Computed properties of ScIrTiSi2 (C2/m)

ScIrTiSi2 was derived from ScCoTiSi2 (C2/m) by replacing Co by Ir.

Method
VASP relaxed the cell in r2SCAN, with PBE PAW potentials (Si, Sc_sv, Ti_sv, Ir), a 500 eV cutoff, Gaussian smearing of 0.1 eV. That geometry also served for LDA (VASP). A copy was also relaxed with PBEsol (Quantum ESPRESSO) and the machine-learned potential PET-OMat-S.

Computing times, on virtual CPUs of a shared Intel Xeon server
Method | k-points | One run
r2SCAN (VASP) | 9×9×4 | not given
r2SCAN (GPAW) | 9×9×4 | 16 min on 8 CPUs
PBEsol (Quantum ESPRESSO) | 9×9×4 | not given
LDA (VASP) | 9×9×4 | not given
MS-B86bl (VASP) | 9×9×4 | not given
PET-OMat-S | n/a | under 1 s on 1 CPU
One run is the wall time to compute the 10-atom cell from scratch, at fixed geometry with those k-points, plus any analysis of its bands, orbitals and charges, which differs between methods.

The density of states is a broadened average over interpolated bands, and can be 20% or more from the value at the Fermi level itself.

Properties
Formation energy (eV/atom): r2SCAN gives −0.961, PBEsol gives −0.948, PET-OMat-S gives −0.888
Volume per atom (Å³): r2SCAN gives 15.97, PBEsol gives 15.64, PET-OMat-S gives 16.09
Bulk modulus (GPa): PET-OMat-S gives 146
Density of states at E_F (states/eV per atom): r2SCAN gives 0.42, PBEsol gives 0.47, LDA gives 0.50

It has no band gap in r2SCAN, and the states at the Fermi level are mainly Ti d and Ir d.

Stability
At 0 K, PET-OMat-S finds no imaginary vibration in a supercell of 40 atoms.

Structure
The crystal is monoclinic (C2/m). Its primitive cell in extended XYZ format, in Å:
10
Lattice="2.3857 -2.0183 4.2682 2.3857 2.0183 4.2682 -9.298 0 -0.0482" pbc="T T T"
Si -6.862 0 3.015
Si 2.335 0 5.473
Si -3.452 0 3.977
Si -1.074 0 4.511
Sc -1.677 0 0.094
Sc -2.85 0 8.394
Ti -4.731 0 1.443
Ti 0.205 0 7.045
Ir 0.118 0 2.376
Ir -4.644 0 6.112